Relaxed structures: ZrWN2

In ZrWN2, a fraction x of the Zr atoms was replaced by Hf. Every composition used one cell of 12 atoms with 3 of these sites, and the atoms and the lattice relaxed.

ZrWN2 (P-6), relaxed in MS2 (VASP):
{"group": "P-6", "cell": {"a": 5.225, "c": 5.877}, "sites": [["N", "6l", 0.4083, 0.0071, 0.2612], ["W", "1d", "1/3", "2/3", 0.5], ["W", "1e", "2/3", "1/3", 0], ["W", "1f", "2/3", "1/3", 0.5], ["Zr", "1c", "1/3", "2/3", 0], ["Zr", "2g", 0, 0, 0.2517]]}

HfZr2W3N6 (P3), relaxed in PBEsol (VASP):
{"group": "P3", "cell": {"a": 5.203, "c": 5.841}, "sites": [["Hf", "1a", 0, 0, 0.7489], ["N", "3d", 0.4048, 0.0074, 0.7391], ["N", "3d", 0.409, 0.007, 0.2609], ["W", "1b", "1/3", "2/3", 0.4995], ["W", "1c", "2/3", "1/3", 0.0007], ["W", "1c", "2/3", "1/3", 0.4993], ["Zr", "1a", 0, 0, 0.2518], ["Zr", "1b", "1/3", "2/3", 0.9999]]}

HfZr2W3N6 (P3), relaxed in MS2 (VASP):
{"group": "P3", "cell": {"a": 5.214, "c": 5.873}, "sites": [["Hf", "1a", 0, 0, 0.7489], ["N", "3d", 0.4033, 0.0073, 0.739], ["N", "3d", 0.4082, 0.0069, 0.2611], ["W", "1b", "1/3", "2/3", 0.4996], ["W", "1c", "2/3", "1/3", 0.0005], ["W", "1c", "2/3", "1/3", 0.4995], ["Zr", "1a", 0, 0, 0.2517], ["Zr", "1b", "1/3", "2/3", 0.9997]]}

Hf2ZrW3N6 (P3), relaxed in PBEsol (VASP):
{"group": "P3", "cell": {"a": 5.192, "c": 5.821}, "sites": [["Hf", "1a", 0, 0, 0.7496], ["Hf", "1b", "1/3", "2/3", 0.9998], ["N", "3d", 0.4046, 0.0054, 0.7411], ["N", "3d", 0.4089, 0.005, 0.2589], ["W", "1b", "1/3", "2/3", 0.4995], ["W", "1c", "2/3", "1/3", 0.0006], ["W", "1c", "2/3", "1/3", 0.4993], ["Zr", "1a", 0, 0, 0.2512]]}

HfWN2 (P-6), relaxed in PBEsol (VASP):
{"group": "P-6", "cell": {"a": 5.183, "c": 5.821}, "sites": [["Hf", "1c", "1/3", "2/3", 0], ["Hf", "2g", 0, 0, 0.2505], ["N", "6l", 0.4045, 0.0052, 0.2589], ["W", "1d", "1/3", "2/3", 0.5], ["W", "1e", "2/3", "1/3", 0], ["W", "1f", "2/3", "1/3", 0.5]]}

HfWN2 (P-6), relaxed in MS2 (VASP):
{"group": "P-6", "cell": {"a": 5.191, "c": 5.842}, "sites": [["Hf", "1c", "1/3", "2/3", 0], ["Hf", "2g", 0, 0, 0.2503], ["N", "6l", 0.4031, 0.0047, 0.2586], ["W", "1d", "1/3", "2/3", 0.5], ["W", "1e", "2/3", "1/3", 0], ["W", "1f", "2/3", "1/3", 0.5]]}
